Mg3Cu2In2 (R-3m)

This crystal was built from Mg3Ni2In2 (R-3m) by replacing Ni by Cu.

The DFT code relaxed the cell in r2SCAN, with the DFT code's soft PAW datasets, plane waves to 500 eV, Gaussian smearing of 0.1 eV. A copy was also relaxed with PBEsol and the machine-learned potential MACE-MPA-0.

Computing times, on virtual CPUs of a shared AMD EPYC server
Method | k-points | One run
r2SCAN | 9×9×9 | 74 s on 1 CPU
PBEsol | 9×9×9 | 52 s on 1 CPU
r2SCAN+rVV10 | 9×9×9 | 49 s on 1 CPU
HSE06 | 7×7×7 | 60 s on 6 CPUs
MACE-MPA-0 | n/a | under 1 s on 1 CPU
One run is the wall time to compute the 7-atom cell from scratch, at fixed geometry with those k-points, plus any analysis of its bands, orbitals and charges, which differs between methods.

A machine-learned potential finds that this structure, once disturbed, distorts and gains at least 12 meV per atom. The density of states is a broadened average over interpolated bands, and can be 20% or more from the value at the Fermi level itself.

Property | Method and value
Formation energy (eV/atom) | r2SCAN gives −0.085, PBEsol gives −0.070, MACE-MPA-0 gives −0.064
Volume per atom (Å³) | r2SCAN gives 19.03, PBEsol gives 18.74, MACE-MPA-0 gives 19.63
Bulk modulus (GPa) | r2SCAN gives 61, PBEsol gives 61, MACE-MPA-0 gives 51
Density of states at E_F (states/eV per atom) | r2SCAN gives 0.27, PBEsol gives 0.29
Shear modulus (GPa) | r2SCAN gives 25, PBEsol gives 21, MACE-MPA-0 gives 16
Debye temperature from elasticity (K) | r2SCAN gives 269, PBEsol gives 249, MACE-MPA-0 gives 217

It has no band gap in r2SCAN. It has none in HSE06 either.

At 0 K, PBEsol finds no imaginary vibration at the zone centre, though MACE-MPA-0 finds it unstable, with imaginary vibration in a supercell of 56 atoms (down to 27i cm⁻¹).

The crystal is trigonal (R-3m). Its primitive cell in extended XYZ format, in Å:
7
Lattice="-4.5348 0 0 2.2674 -3.9273 0 2.2674 1.3091 7.4784" pbc="T T T"
Mg 0 0 0
Mg 0 0 2.983
Mg 0 -2.618 4.496
Cu 0 0 5.737
Cu 0 -2.618 1.742
In -2.267 -1.309 1.464
In 2.267 -1.309 6.014